Relaxed structures: NaLiMo2O4

Biaxial strain was applied to NaLiMo2O4 in the (100) plane. Positive strain is tensile. Indices refer to the conventional cell of the ordered crystal (C2/m). On the hexagonal axes of the simpler crystal in which Li and Na aren't told apart, (100) is of the type {0001}. The atoms and the rest of the lattice relaxed, so that the only stress is the imposed one.

NaLiMo2O4 (C2/m), -1.6% biaxial strain in the (100) plane, relaxed in PBEsol (VASP):
{"group": "C2/m", "cell": {"a": 11.214, "b": 2.766, "c": 4.989, "beta": 97.47}, "sites": [["Li", "2c", 0, 0, 0.5], ["Mo", "4i", 0.2461, 0, 0.283], ["Na", "2b", 0, 0.5, 0], ["O", "4i", 0.1186, 0.5, 0.3952], ["O", "4i", 0.146, 0, 0.8902]]}

NaLiMo2O4 (C2/m), -0.8% biaxial strain in the (100) plane, relaxed in PBEsol (VASP):
{"group": "C2/m", "cell": {"a": 11.162, "b": 2.788, "c": 5.03, "beta": 97.54}, "sites": [["Li", "2c", 0, 0, 0.5], ["Mo", "4i", 0.246, 0, 0.284], ["Na", "2b", 0, 0.5, 0], ["O", "4i", 0.1185, 0.5, 0.3952], ["O", "4i", 0.1468, 0, 0.8905]]}

NaLiMo2O4 (C2/m), +0.8% biaxial strain in the (100) plane, relaxed in PBEsol (VASP):
{"group": "C2/m", "cell": {"a": 11.06, "b": 2.833, "c": 5.111, "beta": 97.69}, "sites": [["Li", "2c", 0, 0, 0.5], ["Mo", "4i", 0.2461, 0, 0.2857], ["Na", "2b", 0, 0.5, 0], ["O", "4i", 0.1182, 0.5, 0.395], ["O", "4i", 0.1482, 0, 0.8906]]}

NaLiMo2O4 (C2/m), +1.6% biaxial strain in the (100) plane, relaxed in PBEsol (VASP):
{"group": "C2/m", "cell": {"a": 11.01, "b": 2.856, "c": 5.151, "beta": 97.76}, "sites": [["Li", "2c", 0, 0, 0.5], ["Mo", "4i", 0.2461, 0, 0.2864], ["Na", "2b", 0, 0.5, 0], ["O", "4i", 0.1182, 0.5, 0.3948], ["O", "4i", 0.1488, 0, 0.8904]]}

NaLiMo2O4 (C2/m), +1.6% biaxial strain in the (100) plane, other dimensions held, relaxed in PBEsol (VASP):
{"group": "C2/m", "cell": {"a": 11.115, "b": 2.856, "c": 5.151, "beta": 97.73}, "sites": [["Li", "2c", 0, 0, 0.5], ["Mo", "4i", 0.2462, 0, 0.2863], ["Na", "2b", 0, 0.5, 0], ["O", "4i", 0.119, 0.5, 0.395], ["O", "4i", 0.1493, 0, 0.8907]]}
